Crystal record: InGaSeTe (P42/mcm)

InGaSeTe was modelled from InGaSeTe (Ima2; itself made from InGaSe2 by substitution) by rearranging the Se and Te atoms into a pattern of space group P42/mcm.

Method
The geometry is from PBEsol (GPAW, 550 eV cutoff) under symmetry constraints. Values from the machine-learned potential PET-MAD-S 1.6 follow a separate relaxation.

Computing times, on virtual CPUs of a shared server
Method | k-points | One run
PBEsol (GPAW) | 4×3×3 | 3.8 min on 2 CPUs
PET-MAD-S 1.6 | n/a | under 1 s on 1 CPU
One run is the wall time to compute the 16-atom cell from scratch, at fixed geometry with those k-points, plus any analysis of its bands, orbitals and charges, which differs between methods.

A machine-learned potential finds that this structure, once disturbed, distorts and gains at least 8 meV per atom.

Structure
The crystal is tetragonal (P42/mcm). Its primitive cell in extended XYZ format, in Å:
16
Lattice="6.469 0 0 0 0 -8.0648 0 8.0648 0" pbc="T T T"
Ga 0 0 -1.952
Ga 3.235 4.032 -5.984
Ga 0 4.032 -5.984
Ga 3.235 0 -1.952
Se 4.852 2.717 -4.668
Se 1.617 5.348 -4.668
Se 4.852 5.348 -7.3
Se 1.617 2.717 -7.3
Te 1.617 6.582 -0.469
Te 4.852 1.483 -0.469
Te 1.617 1.483 -3.435
Te 4.852 6.582 -3.435
In 3.235 0 -5.984
In 0 4.032 -1.952
In 0 0 -5.984
In 3.235 4.032 -1.952

Properties
Property | PBEsol | PET-MAD-S 1.6
Formation energy (eV/atom) | −0.357 | −0.471
Volume per atom (Å³) | 26.30 | 28.54

It has no band gap in PBEsol.

Stability
At 0 K, PET-MAD-S 1.6 finds it unstable, with imaginary vibration at the zone centre (down to 35i cm⁻¹).